Relaxed structures: Sr2ZnPAs

Films of Sr2ZnPAs with (100) faces were cut to different thicknesses. Each has the bulk's composition, and bare surfaces. Indices refer to the conventional cell of the ordered crystal (P21/m). The in-plane lattice was held at the bulk's, and all atoms relaxed.

Sr2ZnPAs (P21/m), relaxed in PBEsol:
{"group": "P2_1/m", "cell": {"a": 7.354, "b": 4.194, "c": 9.086, "beta": 106.54}, "sites": [["As", "2e", 0.3053, 0.25, 0.6931], ["P", "2e", 0.1811, 0.25, 0.1759], ["Sr", "2e", 0.1843, 0.75, 0.402], ["Sr", "2e", 0.2255, 0.75, 0.9579], ["Zn", "2e", 0.4996, 0.25, 0.268]]}

Sr2ZnPAs (P21/m), relaxed in r2SCAN:
{"group": "P2_1/m", "cell": {"a": 7.46, "b": 4.23, "c": 9.238, "beta": 107.22}, "sites": [["As", "2e", 0.3021, 0.25, 0.6955], ["P", "2e", 0.1876, 0.25, 0.1784], ["Sr", "2e", 0.1838, 0.75, 0.4018], ["Sr", "2e", 0.2214, 0.75, 0.9581], ["Zn", "2e", 0.4958, 0.75, 0.7349]]}

Sr2ZnPAs (P21/m), relaxed in r2SCAN+rVV10:
{"group": "P2_1/m", "cell": {"a": 7.399, "b": 4.219, "c": 9.171, "beta": 106.91}, "sites": [["As", "2e", 0.3036, 0.25, 0.6947], ["P", "2e", 0.1848, 0.25, 0.1776], ["Sr", "2e", 0.1834, 0.75, 0.4022], ["Sr", "2e", 0.2245, 0.75, 0.9583], ["Zn", "2e", 0.4978, 0.75, 0.7332]]}

The (100) surface of Sr2ZnPAs (P21/m), 7.0 Å film, relaxed in HSE06:
10
Lattice="4.2284 0 0 0 9.2361 0 0 0 17.4964" pbc="T T F"
P 1.057 1.245 6.207
Sr 3.171 3.277 6.725
Sr 3.171 8.45 6.725
As 1.057 5.863 7.594
Zn 1.057 1.245 8.517
Zn 3.171 5.863 8.979
As 3.171 1.245 9.903
Sr 1.057 3.832 10.771
Sr 1.057 7.895 10.771
P 3.171 5.863 11.289

The (100) surface of Sr2ZnPAs (P21/m), 7.0 Å film, relaxed in PBEsol:
10
Lattice="4.1941 0 0 0 9.0859 0 0 0 17.4964" pbc="T T F"
P 1.049 1.225 6.212
Sr 3.146 3.235 6.782
Sr 3.146 8.3 6.782
As 1.049 5.768 7.633
Zn 1.049 1.225 8.495
Zn 3.146 5.768 9.002
As 3.146 1.225 9.863
Sr 1.049 3.757 10.714
Sr 1.049 7.779 10.714
P 3.146 5.768 11.284

The (100) surface of Sr2ZnPAs (P21/m), 7.0 Å film, relaxed in r2SCAN:
10
Lattice="4.2299 0 0 0 9.2384 0 0 0 17.4964" pbc="T T F"
P 1.057 1.245 6.221
Sr 3.172 3.284 6.756
Sr 3.172 8.445 6.756
As 1.057 5.865 7.62
Zn 1.057 1.245 8.509
Zn 3.172 5.865 8.987
As 3.172 1.245 9.876
Sr 1.057 3.826 10.741
Sr 1.057 7.903 10.741
P 3.172 5.865 11.276

The (100) surface of Sr2ZnPAs (P21/m), 7.0 Å film, relaxed in r2SCAN+rVV10:
10
Lattice="4.2189 0 0 0 9.1707 0 0 0 17.4964" pbc="T T F"
P 1.055 1.236 6.213
Sr 3.164 3.272 6.76
Sr 3.164 8.371 6.76
As 1.055 5.822 7.635
Zn 1.055 1.236 8.496
Zn 3.164 5.822 9
As 3.164 1.236 9.862
Sr 1.055 3.786 10.737
Sr 1.055 7.858 10.737
P 3.164 5.822 11.283

The (100) surface of Sr2ZnPAs (P21/m), 14.1 Å film, relaxed in HSE06:
20
Lattice="4.2284 0 0 0 9.2361 0 0 0 24.5461" pbc="T T F"
P 1.057 1.295 6.234
Sr 3.171 3.337 6.637
Sr 3.171 8.475 6.617
As 1.057 5.945 7.362
Zn 1.057 1.351 8.545
Zn 3.171 5.861 8.737
As 3.171 1.355 9.954
Sr 1.057 7.942 10.661
Sr 1.057 3.776 10.915
P 3.171 5.824 11.011
P 1.057 8.392 13.535
Sr 3.171 1.204 13.632
Sr 3.171 6.275 13.885
As 1.057 3.625 14.592
Zn 1.057 8.356 15.809
Zn 3.171 3.629 16.002
As 3.171 8.272 17.184
Sr 1.057 1.643 17.909
Sr 1.057 5.741 17.929
P 3.171 3.686 18.312

The (100) surface of Sr2ZnPAs (P21/m), 14.1 Å film, relaxed in PBEsol:
20
Lattice="4.1941 0 0 0 9.0859 0 0 0 24.5461" pbc="T T F"
P 1.049 1.206 6.277
Sr 3.146 8.267 6.735
Sr 3.146 3.231 6.751
As 1.049 5.771 7.478
Zn 1.049 1.292 8.559
Zn 3.146 5.706 8.83
As 3.146 1.312 9.947
Sr 1.049 7.802 10.639
Sr 1.049 3.682 10.89
P 3.146 5.709 11.078
P 1.049 8.276 13.468
Sr 3.146 1.218 13.656
Sr 3.146 6.183 13.907
As 1.049 3.588 14.6
Zn 1.049 8.279 15.716
Zn 3.146 3.608 15.987
As 3.146 8.215 17.068
Sr 1.049 1.669 17.795
Sr 1.049 5.719 17.811
P 3.146 3.694 18.269

The (100) surface of Sr2ZnPAs (P21/m), 14.1 Å film, relaxed in r2SCAN:
20
Lattice="4.2299 0 0 0 9.2384 0 0 0 24.5461" pbc="T T F"
P 1.057 1.265 6.271
Sr 3.172 3.314 6.708
Sr 3.172 8.444 6.67
As 1.057 5.916 7.42
Zn 1.057 1.33 8.56
Zn 3.172 5.844 8.772
As 3.172 1.346 9.952
Sr 1.057 7.94 10.646
Sr 1.057 3.765 10.898
P 3.172 5.816 11.027
P 1.057 8.404 13.519
Sr 3.172 1.217 13.648
Sr 3.172 6.28 13.9
As 1.057 3.636 14.595
Zn 1.057 8.376 15.774
Zn 3.172 3.652 15.987
As 3.172 8.304 17.126
Sr 1.057 1.667 17.838
Sr 1.057 5.776 17.876
P 3.172 3.716 18.275

The (100) surface of Sr2ZnPAs (P21/m), 14.1 Å film, relaxed in r2SCAN+rVV10:
20
Lattice="4.2189 0 0 0 9.1707 0 0 0 24.5461" pbc="T T F"
P 1.055 1.249 6.283
Sr 3.164 3.294 6.727
Sr 3.164 8.367 6.699
As 1.055 5.862 7.457
Zn 1.055 1.319 8.567
Zn 3.164 5.786 8.804
As 3.164 1.328 9.958
Sr 1.055 7.88 10.638
Sr 1.055 3.721 10.91
P 3.164 5.766 11.05
P 1.055 8.35 13.496
Sr 3.164 1.224 13.636
Sr 3.164 6.236 13.908
As 1.055 3.617 14.588
Zn 1.055 8.33 15.742
Zn 3.164 3.627 15.98
As 3.164 8.254 17.089
Sr 1.055 1.651 17.819
Sr 1.055 5.749 17.847
P 3.164 3.696 18.263

The (100) surface of Sr2ZnPAs (P21/m), 21.1 Å film, relaxed in HSE06:
30
Lattice="4.2284 0 0 0 9.2361 0 0 0 31.5958" pbc="T T F"
P 1.057 1.288 6.187
Sr 3.171 3.331 6.573
Sr 3.171 8.464 6.56
As 1.057 5.936 7.288
Zn 1.057 1.319 8.497
Zn 3.171 5.854 8.664
As 3.171 1.302 9.91
Sr 1.057 7.916 10.63
Sr 1.057 3.746 10.877
P 3.171 5.803 10.936
Sr 3.171 1.142 13.509
P 1.057 8.312 13.551
Sr 3.171 6.206 13.802
As 1.057 3.56 14.374
Zn 3.171 3.533 15.776
Zn 1.057 8.556 15.82
As 3.171 8.529 17.221
Sr 1.057 5.882 17.794
P 3.171 3.777 18.045
Sr 1.057 1.711 18.087
P 1.057 6.286 20.66
Sr 3.171 8.343 20.719
Sr 3.171 4.173 20.966
As 1.057 1.55 21.685
Zn 1.057 6.235 22.932
Zn 3.171 1.534 23.099
As 3.171 6.153 24.307
Sr 1.057 3.625 25.036
Sr 1.057 8.758 25.023
P 3.171 1.565 25.409

The (100) surface of Sr2ZnPAs (P21/m), 21.1 Å film, relaxed in PBEsol:
30
Lattice="4.1941 0 0 0 9.0859 0 0 0 31.5958" pbc="T T F"
P 1.049 1.235 6.305
Sr 3.146 3.256 6.771
Sr 3.146 8.292 6.753
As 1.049 5.804 7.478
Zn 1.049 1.289 8.588
Zn 3.146 5.73 8.829
As 3.146 1.286 9.979
Sr 1.049 7.792 10.671
Sr 1.049 3.676 10.926
P 3.146 5.708 11.074
P 1.049 8.2 13.538
Sr 3.146 1.158 13.575
Sr 3.146 6.127 13.899
As 1.049 3.529 14.438
Zn 3.146 3.476 15.813
Zn 1.049 8.416 15.782
As 3.146 8.363 17.158
Sr 1.049 5.765 17.696
Sr 1.049 1.648 18.021
P 3.146 3.692 18.058
P 1.049 6.184 20.522
Sr 3.146 8.216 20.67
Sr 3.146 4.1 20.925
As 1.049 1.52 21.617
Zn 1.049 6.162 22.767
Zn 3.146 1.517 23.008
As 3.146 6.089 24.118
Sr 1.049 3.6 24.842
Sr 1.049 8.636 24.824
P 3.146 1.571 25.29

The (100) surface of Sr2ZnPAs (P21/m), 21.1 Å film, relaxed in r2SCAN:
30
Lattice="4.2299 0 0 0 9.2384 0 0 0 31.5958" pbc="T T F"
P 1.057 1.275 6.257
Sr 3.172 8.45 6.646
Sr 3.172 3.322 6.682
As 1.057 5.927 7.378
Zn 1.057 1.312 8.545
Zn 3.172 5.851 8.729
As 3.172 1.306 9.941
Sr 1.057 7.922 10.642
Sr 1.057 3.744 10.892
P 3.172 5.805 10.981
Sr 3.172 1.159 13.562
P 1.057 8.328 13.56
Sr 3.172 6.22 13.846
As 1.057 3.582 14.406
Zn 3.172 3.555 15.785
Zn 1.057 8.537 15.811
As 3.172 8.509 17.19
Sr 1.057 5.871 17.75
Sr 1.057 1.695 18.033
P 3.172 3.763 18.036
P 1.057 6.287 20.615
Sr 3.172 8.347 20.704
Sr 3.172 4.169 20.954
As 1.057 1.547 21.655
Zn 1.057 6.24 22.867
Zn 3.172 1.542 23.05
As 3.172 6.165 24.218
Sr 1.057 8.77 24.914
Sr 1.057 3.642 24.95
P 3.172 1.579 25.339

The (100) surface of Sr2ZnPAs (P21/m), 21.1 Å film, relaxed in r2SCAN+rVV10:
30
Lattice="4.2189 0 0 0 9.1707 0 0 0 31.5958" pbc="T T F"
P 1.055 1.265 6.291
Sr 3.164 3.308 6.725
Sr 3.164 8.38 6.698
As 1.055 5.879 7.44
Zn 1.055 1.309 8.574
Zn 3.164 5.801 8.786
As 3.164 1.299 9.968
Sr 1.055 7.871 10.657
Sr 1.055 3.713 10.922
P 3.164 5.764 11.03
Sr 3.164 1.169 13.561
P 1.055 8.281 13.556
Sr 3.164 6.185 13.883
As 1.055 3.568 14.42
Zn 3.164 3.518 15.795
Zn 1.055 8.485 15.801
As 3.164 8.435 17.175
Sr 1.055 5.818 17.713
Sr 1.055 1.663 18.035
P 3.164 3.722 18.039
P 1.055 6.239 20.565
Sr 3.164 8.29 20.674
Sr 3.164 4.132 20.938
As 1.055 1.533 21.627
Zn 1.055 6.202 22.81
Zn 3.164 1.524 23.021
As 3.164 6.124 24.156
Sr 1.055 3.623 24.898
Sr 1.055 8.695 24.871
P 3.164 1.568 25.305
